Relaxed structures: Cu3SbSe4

Hydrostatic pressure was applied to Cu3SbSe4. The atoms and the lattice relaxed at each pressure.

Cu3SbSe4 (R3m), unstable to distortion according to a learned potential, relaxed in PBE (VASP):
{"group": "R3m", "cell": {"a": 3.983, "c": 40.991}, "sites": [["Cu", "3a", 0, 0, 0.2501], ["Cu", "3a", 0, 0, 0.5113], ["Cu", "3a", 0, 0, 0.9928], ["Sb", "3a", 0, 0, 0.7429], ["Se", "3a", 0, 0, 0.1913], ["Se", "3a", 0, 0, 0.4515], ["Se", "3a", 0, 0, 0.6755], ["Se", "3a", 0, 0, 0.9347]]}

Cu3SbSe4 (R3m), at 1.5 GPa, relaxed in PBE (VASP):
{"group": "R3m", "cell": {"a": 3.944, "c": 40.757}, "sites": [["Cu", "3a", 0, 0, 0.0073], ["Cu", "3a", 0, 0, 0.4887], ["Cu", "3a", 0, 0, 0.7499], ["Sb", "3a", 0, 0, 0.2573], ["Se", "3a", 0, 0, 0.0653], ["Se", "3a", 0, 0, 0.3246], ["Se", "3a", 0, 0, 0.5483], ["Se", "3a", 0, 0, 0.8086]]}

Cu3SbSe4 (R3m), at 3 GPa, relaxed in PBE (VASP):
{"group": "R3m", "cell": {"a": 3.91, "c": 40.558}, "sites": [["Cu", "3a", 0, 0, 0.2501], ["Cu", "3a", 0, 0, 0.5112], ["Cu", "3a", 0, 0, 0.9927], ["Sb", "3a", 0, 0, 0.7426], ["Se", "3a", 0, 0, 0.1915], ["Se", "3a", 0, 0, 0.452], ["Se", "3a", 0, 0, 0.6753], ["Se", "3a", 0, 0, 0.9347]]}

Cu3SbSe4 (R3m), at 4.5 GPa, relaxed in PBE (VASP):
{"group": "R3m", "cell": {"a": 3.878, "c": 40.393}, "sites": [["Cu", "3a", 0, 0, 0.0073], ["Cu", "3a", 0, 0, 0.4889], ["Cu", "3a", 0, 0, 0.75], ["Sb", "3a", 0, 0, 0.2575], ["Se", "3a", 0, 0, 0.0652], ["Se", "3a", 0, 0, 0.3247], ["Se", "3a", 0, 0, 0.5479], ["Se", "3a", 0, 0, 0.8084]]}
